Relaxed structures: BiSb3Se2Te4

The amount of Sn in BiSb3Se2Te4 was varied, by putting it in place of one Sb atom (site 1 of 3) in cells of 30 and 20 atoms. In each cell the atoms and the lattice relaxed.

Sn substituting for Sb (site 1 of 3) in BiSb3Se2Te4 (R3m), 11.1% Sn, spin-polarized, relaxed in PBE+D3(BJ) (VASP):
30
Lattice="0.0027 -7.2949 -0.0033 -6.3216 3.6498 0.0067 2.1228 -1.2256 -19.5725" pbc="T T T"
Sb -2.084 -3.669 -17.591
Sb -4.183 -0.006 -17.588
Sb 0.012 -0.007 -17.597
Te -4.191 -2.446 -15.854
Te 0.025 -2.442 -15.857
Te -2.083 1.202 -15.834
Se 0.004 -4.862 -13.382
Se -2.106 -1.217 -13.378
Se -4.214 2.433 -13.371
Bi -2.1 -3.65 -11.818
Bi -4.208 -0.002 -11.815
Bi 0.002 -0.001 -11.815
Te -4.203 -2.433 -9.695
Te 0.008 -2.439 -9.699
Te -2.097 1.211 -9.694
Sb 0.012 -4.869 -7.703
Sb -2.096 -1.222 -7.7
Sb -4.206 2.428 -7.702
Se -2.096 -3.659 -6.237
Se -4.198 0 -6.234
Se 0.017 -0.01 -6.235
Te -2.107 1.216 -3.753
Te -4.217 -2.412 -3.745
Te -0.017 -2.436 -3.748
Sb -0.003 -4.862 -2.042
Sb -2.11 -1.211 -2.039
Sn -4.219 2.436 -1.993
Te -2.103 -3.642 -0.017
Te -4.216 -0.003 -0.014
Te -0.002 0.001 -0.012

Sn substituting for Sb (site 1 of 3) in BiSb3Se2Te4 (R3m), 16.7% Sn, relaxed in PBE+D3(BJ) (VASP):
20
Lattice="-2.0998 3.637 0 2.0998 3.637 0 -2.0998 1.2123 -39.2475" pbc="T T T"
Sb -2.1 6.062 -37.279
Te -2.1 3.637 -35.536
Se 0 4.849 -33.019
Bi -2.1 6.062 -31.444
Te -2.1 3.637 -29.339
Sb 0 4.849 -27.322
Se -2.1 6.062 -25.85
Te -2.1 3.637 -23.349
Sn 0 4.849 -21.659
Te -2.1 6.062 -19.644
Sb -2.1 3.637 -17.658
Te 0 4.849 -15.898
Se 0 2.425 -13.428
Bi -2.1 3.637 -11.858
Te 0 4.849 -9.727
Sb 0 2.425 -7.743
Se -2.1 3.637 -6.259
Te 0 4.849 -3.775
Sb 0 2.425 -2.029
Te -2.1 3.637 -0.033
